Relaxed structures: Ru2PdNi3GeSi2

The Ru and Pd atoms of Ru2PdNi3GeSi2 were arranged in different patterns on the sites that they share. All patterns used one cell of 18 atoms with 6 of these sites, and the atoms and the lattice relaxed.

Ru2PdNi3GeSi2 (Amm2), Amm2 order with 67% unlike pairs, relaxed in r2SCAN (VASP):
{"group": "Amm2", "cell": {"a": 3.714, "b": 10.37, "c": 5.783}, "sites": [["Ge", "2b", 0.5, 0, 0.9895], ["Ni", "2a", 0, 0, 0.7429], ["Ni", "4d", 0, 0.1245, 0.1272], ["Pd", "2b", 0.5, 0, 0.4196], ["Ru", "4e", 0.5, 0.2131, 0.791], ["Si", "4d", 0, 0.1721, 0.5058]]}

Ru2PdNi3GeSi2 (Amm2), Amm2 order with 67% unlike pairs, relaxed in PBEsol (Quantum ESPRESSO):
{"group": "Amm2", "cell": {"a": 3.705, "b": 10.321, "c": 5.759}, "sites": [["Ge", "2b", 0.5, 0, 0.99], ["Ni", "2a", 0, 0, 0.7437], ["Ni", "4d", 0, 0.1244, 0.1266], ["Pd", "2b", 0.5, 0, 0.4206], ["Ru", "4e", 0.5, 0.2134, 0.7907], ["Si", "4d", 0, 0.1718, 0.5056]]}

Ru2PdNi3GeSi2 (Ama2), relaxed in PBEsol (Quantum ESPRESSO):
{"group": "Ama2", "cell": {"a": 7.423, "b": 10.06, "c": 5.896}, "sites": [["Ge", "4b", 0.25, 0.495, 0.4939], ["Ni", "4a", 0, 0, 0.7401], ["Ni", "8c", 0.003, 0.126, 0.1149], ["Pd", "4b", 0.25, 0.2118, 0.7791], ["Ru", "4b", 0.25, 0.004, 0.4144], ["Ru", "4b", 0.25, 0.2889, 0.2725], ["Si", "8c", 0.0001, 0.3355, 0.9874]]}

Ru2PdNi3GeSi2 (Amm2), Amm2 order with 33% unlike pairs, relaxed in r2SCAN (VASP):
{"group": "Amm2", "cell": {"a": 7.458, "b": 10.088, "c": 5.911}, "sites": [["Ge", "2a", 0, 0, 0.0021], ["Ge", "2b", 0.5, 0, 0.0114], ["Ni", "4c", 0.2475, 0, 0.2587], ["Ni", "8f", 0.2513, 0.1265, 0.8851], ["Pd", "4d", 0, 0.2104, 0.2247], ["Ru", "2a", 0, 0, 0.5891], ["Ru", "2b", 0.5, 0, 0.5814], ["Ru", "4e", 0.5, 0.2148, 0.2219], ["Si", "8f", 0.2555, 0.1637, 0.512]]}

Ru2PdNi3GeSi2 (Amm2), Amm2 order with 33% unlike pairs, relaxed in PBEsol (Quantum ESPRESSO):
{"group": "Amm2", "cell": {"a": 7.44, "b": 10.045, "c": 5.885}, "sites": [["Ge", "2a", 0, 0, 0.0023], ["Ge", "2b", 0.5, 0, 0.0112], ["Ni", "4c", 0.2476, 0, 0.2583], ["Ni", "8f", 0.2513, 0.1262, 0.8851], ["Pd", "4d", 0, 0.2108, 0.2252], ["Ru", "2a", 0, 0, 0.5885], ["Ru", "2b", 0.5, 0, 0.5807], ["Ru", "4e", 0.5, 0.2148, 0.2225], ["Si", "8f", 0.2551, 0.1639, 0.512]]}
